Relaxed structures: TiN

In TiN, a fraction x of the Ti atoms was replaced by Zr. Every composition used one cell of 12 atoms with 6 of these sites, and the atoms and the lattice relaxed.

TiN (P-62m), relaxed in MS0 (VASP):
{"group": "P-62m", "cell": {"a": 5.095, "c": 2.817}, "sites": [["N", "3f", 0, 0.6048, 0], ["Ti", "1a", 0, 0, 0], ["Ti", "2d", "1/3", "2/3", 0.5]]}

ZrTi2N3 (P-62c), spin-polarized, relaxed in PBEsol (VASP):
{"group": "P-62c", "cell": {"a": 5.224, "c": 5.786}, "sites": [["N", "6g", 0, 0.3779, 0], ["Ti", "2a", 0, 0, 0], ["Ti", "2d", "1/3", "2/3", 0.75], ["Zr", "2c", "1/3", "2/3", 0.25]]}

ZrTi2N3 (P-62c), spin-polarized, relaxed in MS0 (VASP):
{"group": "P-62c", "cell": {"a": 5.271, "c": 5.843}, "sites": [["N", "6g", 0, 0.3759, 0], ["Ti", "2a", 0, 0, 0], ["Ti", "2d", "1/3", "2/3", 0.75], ["Zr", "2c", "1/3", "2/3", 0.25]]}

Zr2TiN3 (P-62c), relaxed in PBEsol (VASP):
{"group": "P-62c", "cell": {"a": 5.313, "c": 5.865}, "sites": [["N", "6g", 0, 0.4084, 0], ["Ti", "2d", "1/3", "2/3", 0.75], ["Zr", "2a", 0, 0, 0], ["Zr", "2c", "1/3", "2/3", 0.25]]}

Zr2TiN3 (P-62c), relaxed in MS0 (VASP):
{"group": "P-62c", "cell": {"a": 5.342, "c": 5.934}, "sites": [["N", "6g", 0, 0.4087, 0], ["Ti", "2d", "1/3", "2/3", 0.75], ["Zr", "2a", 0, 0, 0], ["Zr", "2c", "1/3", "2/3", 0.25]]}

Zr5TiN6 (P-6), relaxed in PBEsol (VASP):
{"group": "P-6", "cell": {"a": 5.371, "c": 5.96}, "sites": [["N", "6l", 0.4085, 0.0063, 0.2586], ["Ti", "1f", "2/3", "1/3", 0.5], ["Zr", "1c", "1/3", "2/3", 0], ["Zr", "1d", "1/3", "2/3", 0.5], ["Zr", "1e", "2/3", "1/3", 0], ["Zr", "2g", 0, 0, 0.2456]]}

Zr5TiN6 (P-6), relaxed in MS0 (VASP):
{"group": "P-6", "cell": {"a": 5.401, "c": 6.019}, "sites": [["N", "6l", 0.4082, 0.0059, 0.2594], ["Ti", "1f", "2/3", "1/3", 0.5], ["Zr", "1c", "1/3", "2/3", 0], ["Zr", "1d", "1/3", "2/3", 0.5], ["Zr", "1e", "2/3", "1/3", 0], ["Zr", "2g", 0, 0, 0.2437]]}

ZrN (P-62m), relaxed in r2SCAN (VASP):
{"group": "P-62m", "cell": {"a": 5.477, "c": 3.049}, "sites": [["N", "3f", 0, 0.4013, 0], ["Zr", "1a", 0, 0, 0], ["Zr", "2d", "1/3", "2/3", 0.5]]}

ZrN (P-62m), relaxed in PBEsol (VASP):
{"group": "P-62m", "cell": {"a": 5.44, "c": 3.021}, "sites": [["N", "3f", 0, 0.5998, 0], ["Zr", "1a", 0, 0, 0], ["Zr", "2d", "1/3", "2/3", 0.5]]}

ZrN (P-62m), relaxed in MS0 (VASP):
{"group": "P-62m", "cell": {"a": 5.468, "c": 3.05}, "sites": [["N", "3f", 0, 0.5989, 0], ["Zr", "1a", 0, 0, 0], ["Zr", "2d", "1/3", "2/3", 0.5]]}
